Tetragonal Mg8Ag6AlGa from first principles

Mg8Ag6AlGa was derived from Mg4Ag3Ga (P4/mmm) by replacing 50% of the Ga by Al in an ordered pattern.

r2SCAN: meta-GGA DFT (our DFT code), gave the structure
HSE06: hybrid DFT (our DFT code), relaxed for itself
PBEsol: plane-wave DFT (our DFT code), relaxed for itself
SevenNet-l3i5: machine-learned potential, relaxed for itself

Computing times, on virtual CPUs of a shared AMD EPYC server
Method | k-points | One run
r2SCAN (our DFT code) | 7×7×7 | 2.2 min on 1 CPU
r2SCAN (VASP) | 7×7×7 | not given
PBEsol (our DFT code) | 7×7×7 | 80 s on 1 CPU
MS1 (VASP) | 7×7×7 | not given
r2SCAN+rVV10 (our DFT code) | 7×7×7 | 41 s on 2 CPUs
HSE06 (our DFT code) | 7×7×7 | 2 min on 16 CPUs
SevenNet-l3i5 | n/a | under 1 s on 1 CPU
One run is the wall time to compute the 16-atom cell from scratch, at fixed geometry with those k-points, plus any analysis of its bands, orbitals and charges, which differs between methods.

HSE06 tends to make a metal's bands too wide and its moments too large, so a GGA is often nearer to measurement. The density of states is a broadened average over interpolated bands, and can be 20% or more from the value at the Fermi level itself.

Method | Formation energy (eV/atom) | Volume per atom (Å³) | Bulk modulus (GPa) | Density of states within 0.4 eV of E_F (states/eV per atom)
r2SCAN | −0.163 | 18.20 | n/a | 0.28
HSE06 | −0.180 | 18.60 | n/a | 0.26
PBEsol | −0.194 | 17.97 | 66 | 0.30
SevenNet-l3i5 | −0.192 | 18.76 | 57 | n/a

It has no band gap in r2SCAN. It has none in HSE06 either.

At 0 K, PBEsol finds it unstable, with imaginary vibration at the zone centre (down to 34i cm⁻¹).

data_Mg8Ag6AlGa
_symmetry_space_group_name_H-M 'I4/mmm'
_symmetry_Int_Tables_number 139
_cell_length_a 4.742
_cell_length_b 4.742
_cell_length_c 25.909
_cell_angle_alpha 90
_cell_angle_beta 90
_cell_angle_gamma 90
loop_
_atom_site_label
_atom_site_fract_x
_atom_site_fract_y
_atom_site_fract_z
Mg1 0 0.5 0.1875
Mg2 0 0.5 0.0639
Al1 0 0 0.5
Ga1 0 0 0
Ag1 0 0 0.2501
Ag2 0 0 0.3764
Ag3 0 0 0.1258